Relaxed structures: Mn2Ge

Biaxial strain was applied to Mn2Ge in the (0001) plane. Positive strain is tensile. The atoms and the rest of the lattice relaxed, so that the only stress is the imposed one.

Mn2Ge (P63/mmc), spin-polarized, relaxed in rev-vdW-DF2 (VASP):
{"group": "P6_3/mmc", "cell": {"a": 4.153, "c": 5.028}, "sites": [["Ge", "2d", "1/3", "2/3", 0.75], ["Mn", "2a", 0, 0, 0], ["Mn", "2c", "1/3", "2/3", 0.25]]}

Mn2Ge (P63/mmc), -1% biaxial strain in the (0001) plane, spin-polarized, relaxed in r2SCAN (our DFT code):
{"group": "P6_3/mmc", "cell": {"a": 4.203, "c": 5.296}, "sites": [["Ge", "2d", "1/3", "2/3", 0.75], ["Mn", "2a", 0, 0, 0], ["Mn", "2c", "1/3", "2/3", 0.25]]}

Mn2Ge (P63/mmc), -1% biaxial strain in the (0001) plane, spin-polarized, relaxed in PBEsol (our DFT code):
{"group": "P6_3/mmc", "cell": {"a": 4.069, "c": 4.99}, "sites": [["Ge", "2d", "1/3", "2/3", 0.75], ["Mn", "2a", 0, 0, 0], ["Mn", "2c", "1/3", "2/3", 0.25]]}

Mn2Ge (P63/mmc), -1% biaxial strain in the (0001) plane, spin-polarized, relaxed in rev-vdW-DF2 (VASP):
{"group": "P6_3/mmc", "cell": {"a": 4.112, "c": 5.044}, "sites": [["Ge", "2d", "1/3", "2/3", 0.75], ["Mn", "2a", 0, 0, 0], ["Mn", "2c", "1/3", "2/3", 0.25]]}

Mn2Ge (P63/mmc), -1% biaxial strain in the (0001) plane, spin-polarized, relaxed in r2SCAN+rVV10 (our DFT code):
{"group": "P6_3/mmc", "cell": {"a": 4.186, "c": 5.27}, "sites": [["Ge", "2d", "1/3", "2/3", 0.75], ["Mn", "2a", 0, 0, 0], ["Mn", "2c", "1/3", "2/3", 0.25]]}

Mn2Ge (P63/mmc), -1% biaxial strain in the (0001) plane, spin-polarized, relaxed in OFR2 (VASP):
{"group": "P6_3/mmc", "cell": {"a": 4.098, "c": 5.03}, "sites": [["Ge", "2d", "1/3", "2/3", 0.75], ["Mn", "2a", 0, 0, 0], ["Mn", "2c", "1/3", "2/3", 0.25]]}

Mn2Ge (P63/mmc), -1% biaxial strain in the (0001) plane, spin-polarized, relaxed in HSE06 (our DFT code) (doubtful):
{"group": "P6_3/mmc", "cell": {"a": 4.458, "c": 5.673}, "sites": [["Ge", "2d", "1/3", "2/3", 0.75], ["Mn", "2a", 0, 0, 0], ["Mn", "2c", "1/3", "2/3", 0.25]]}

Mn2Ge (P63/mmc), -0.5% biaxial strain in the (0001) plane, spin-polarized, relaxed in r2SCAN (our DFT code):
{"group": "P6_3/mmc", "cell": {"a": 4.225, "c": 5.29}, "sites": [["Ge", "2d", "1/3", "2/3", 0.75], ["Mn", "2a", 0, 0, 0], ["Mn", "2c", "1/3", "2/3", 0.25]]}

Mn2Ge (P63/mmc), -0.5% biaxial strain in the (0001) plane, spin-polarized, relaxed in PBEsol (our DFT code):
{"group": "P6_3/mmc", "cell": {"a": 4.09, "c": 4.982}, "sites": [["Ge", "2d", "1/3", "2/3", 0.75], ["Mn", "2a", 0, 0, 0], ["Mn", "2c", "1/3", "2/3", 0.25]]}

Mn2Ge (P63/mmc), -0.5% biaxial strain in the (0001) plane, spin-polarized, relaxed in rev-vdW-DF2 (VASP):
{"group": "P6_3/mmc", "cell": {"a": 4.132, "c": 5.036}, "sites": [["Ge", "2d", "1/3", "2/3", 0.75], ["Mn", "2a", 0, 0, 0], ["Mn", "2c", "1/3", "2/3", 0.25]]}

Mn2Ge (P63/mmc), -0.5% biaxial strain in the (0001) plane, spin-polarized, relaxed in r2SCAN+rVV10 (our DFT code):
{"group": "P6_3/mmc", "cell": {"a": 4.207, "c": 5.262}, "sites": [["Ge", "2d", "1/3", "2/3", 0.75], ["Mn", "2a", 0, 0, 0], ["Mn", "2c", "1/3", "2/3", 0.25]]}

Mn2Ge (P63/mmc), -0.5% biaxial strain in the (0001) plane, spin-polarized, relaxed in OFR2 (VASP):
{"group": "P6_3/mmc", "cell": {"a": 4.119, "c": 5.021}, "sites": [["Ge", "2d", "1/3", "2/3", 0.75], ["Mn", "2a", 0, 0, 0], ["Mn", "2c", "1/3", "2/3", 0.25]]}

Mn2Ge (P63/mmc), -0.5% biaxial strain in the (0001) plane, spin-polarized, relaxed in HSE06 (our DFT code) (doubtful):
{"group": "P6_3/mmc", "cell": {"a": 4.481, "c": 5.672}, "sites": [["Ge", "2d", "1/3", "2/3", 0.75], ["Mn", "2a", 0, 0, 0], ["Mn", "2c", "1/3", "2/3", 0.25]]}

Mn2Ge (P63/mmc), +0.5% biaxial strain in the (0001) plane, spin-polarized, relaxed in r2SCAN (our DFT code):
{"group": "P6_3/mmc", "cell": {"a": 4.267, "c": 5.279}, "sites": [["Ge", "2d", "1/3", "2/3", 0.75], ["Mn", "2a", 0, 0, 0], ["Mn", "2c", "1/3", "2/3", 0.25]]}

Mn2Ge (P63/mmc), +0.5% biaxial strain in the (0001) plane, spin-polarized, relaxed in PBEsol (our DFT code):
{"group": "P6_3/mmc", "cell": {"a": 4.131, "c": 4.97}, "sites": [["Ge", "2d", "1/3", "2/3", 0.75], ["Mn", "2a", 0, 0, 0], ["Mn", "2c", "1/3", "2/3", 0.25]]}

Mn2Ge (P63/mmc), +0.5% biaxial strain in the (0001) plane, spin-polarized, relaxed in rev-vdW-DF2 (VASP):
{"group": "P6_3/mmc", "cell": {"a": 4.174, "c": 5.021}, "sites": [["Ge", "2d", "1/3", "2/3", 0.75], ["Mn", "2a", 0, 0, 0], ["Mn", "2c", "1/3", "2/3", 0.25]]}

Mn2Ge (P63/mmc), +0.5% biaxial strain in the (0001) plane, spin-polarized, relaxed in r2SCAN+rVV10 (our DFT code):
{"group": "P6_3/mmc", "cell": {"a": 4.25, "c": 5.251}, "sites": [["Ge", "2d", "1/3", "2/3", 0.75], ["Mn", "2a", 0, 0, 0], ["Mn", "2c", "1/3", "2/3", 0.25]]}

Mn2Ge (P63/mmc), +0.5% biaxial strain in the (0001) plane, spin-polarized, relaxed in OFR2 (VASP):
{"group": "P6_3/mmc", "cell": {"a": 4.16, "c": 5.005}, "sites": [["Ge", "2d", "1/3", "2/3", 0.75], ["Mn", "2a", 0, 0, 0], ["Mn", "2c", "1/3", "2/3", 0.25]]}

Mn2Ge (P63/mmc), +0.5% biaxial strain in the (0001) plane, spin-polarized, relaxed in HSE06 (our DFT code) (doubtful):
{"group": "P6_3/mmc", "cell": {"a": 4.526, "c": 5.652}, "sites": [["Ge", "2d", "1/3", "2/3", 0.75], ["Mn", "2a", 0, 0, 0], ["Mn", "2c", "1/3", "2/3", 0.25]]}

Mn2Ge (P63/mmc), +1% biaxial strain in the (0001) plane, spin-polarized, relaxed in r2SCAN (our DFT code):
{"group": "P6_3/mmc", "cell": {"a": 4.288, "c": 5.275}, "sites": [["Ge", "2d", "1/3", "2/3", 0.75], ["Mn", "2a", 0, 0, 0], ["Mn", "2c", "1/3", "2/3", 0.25]]}

Mn2Ge (P63/mmc), +1% biaxial strain in the (0001) plane, spin-polarized, relaxed in PBEsol (our DFT code):
{"group": "P6_3/mmc", "cell": {"a": 4.151, "c": 4.964}, "sites": [["Ge", "2d", "1/3", "2/3", 0.75], ["Mn", "2a", 0, 0, 0], ["Mn", "2c", "1/3", "2/3", 0.25]]}

Mn2Ge (P63/mmc), +1% biaxial strain in the (0001) plane, spin-polarized, relaxed in rev-vdW-DF2 (VASP):
{"group": "P6_3/mmc", "cell": {"a": 4.195, "c": 5.015}, "sites": [["Ge", "2d", "1/3", "2/3", 0.75], ["Mn", "2a", 0, 0, 0], ["Mn", "2c", "1/3", "2/3", 0.25]]}

Mn2Ge (P63/mmc), +1% biaxial strain in the (0001) plane, spin-polarized, relaxed in r2SCAN+rVV10 (our DFT code):
{"group": "P6_3/mmc", "cell": {"a": 4.271, "c": 5.247}, "sites": [["Ge", "2d", "1/3", "2/3", 0.75], ["Mn", "2a", 0, 0, 0], ["Mn", "2c", "1/3", "2/3", 0.25]]}

Mn2Ge (P63/mmc), +1% biaxial strain in the (0001) plane, spin-polarized, relaxed in OFR2 (VASP):
{"group": "P6_3/mmc", "cell": {"a": 4.181, "c": 4.997}, "sites": [["Ge", "2d", "1/3", "2/3", 0.75], ["Mn", "2a", 0, 0, 0], ["Mn", "2c", "1/3", "2/3", 0.25]]}

Mn2Ge (P63/mmc), +1% biaxial strain in the (0001) plane, spin-polarized, relaxed in HSE06 (our DFT code) (doubtful):
{"group": "P6_3/mmc", "cell": {"a": 4.549, "c": 5.647}, "sites": [["Ge", "2d", "1/3", "2/3", 0.75], ["Mn", "2a", 0, 0, 0], ["Mn", "2c", "1/3", "2/3", 0.25]]}

Mn2Ge (P63/mmc), +1% biaxial strain in the (0001) plane, other dimensions held, spin-polarized, relaxed in r2SCAN (our DFT code):
{"group": "P6_3/mmc", "cell": {"a": 4.288, "c": 5.284}, "sites": [["Ge", "2d", "1/3", "2/3", 0.75], ["Mn", "2a", 0, 0, 0], ["Mn", "2c", "1/3", "2/3", 0.25]]}

Mn2Ge (P63/mmc), +1% biaxial strain in the (0001) plane, other dimensions held, spin-polarized, relaxed in PBEsol (our DFT code):
{"group": "P6_3/mmc", "cell": {"a": 4.151, "c": 4.976}, "sites": [["Ge", "2d", "1/3", "2/3", 0.75], ["Mn", "2a", 0, 0, 0], ["Mn", "2c", "1/3", "2/3", 0.25]]}

Mn2Ge (P63/mmc), +1% biaxial strain in the (0001) plane, other dimensions held, spin-polarized, relaxed in rev-vdW-DF2 (VASP):
{"group": "P6_3/mmc", "cell": {"a": 4.195, "c": 5.029}, "sites": [["Ge", "2d", "1/3", "2/3", 0.75], ["Mn", "2a", 0, 0, 0], ["Mn", "2c", "1/3", "2/3", 0.25]]}

Mn2Ge (P63/mmc), +1% biaxial strain in the (0001) plane, other dimensions held, spin-polarized, relaxed in r2SCAN+rVV10 (our DFT code):
{"group": "P6_3/mmc", "cell": {"a": 4.271, "c": 5.256}, "sites": [["Ge", "2d", "1/3", "2/3", 0.75], ["Mn", "2a", 0, 0, 0], ["Mn", "2c", "1/3", "2/3", 0.25]]}

Mn2Ge (P63/mmc), +1% biaxial strain in the (0001) plane, other dimensions held, spin-polarized, relaxed in OFR2 (VASP):
{"group": "P6_3/mmc", "cell": {"a": 4.181, "c": 5.013}, "sites": [["Ge", "2d", "1/3", "2/3", 0.75], ["Mn", "2a", 0, 0, 0], ["Mn", "2c", "1/3", "2/3", 0.25]]}

Mn2Ge (P63/mmc), +1% biaxial strain in the (0001) plane, other dimensions held, spin-polarized, relaxed in HSE06 (our DFT code) (doubtful):
{"group": "P6_3/mmc", "cell": {"a": 4.549, "c": 5.658}, "sites": [["Ge", "2d", "1/3", "2/3", 0.75], ["Mn", "2a", 0, 0, 0], ["Mn", "2c", "1/3", "2/3", 0.25]]}
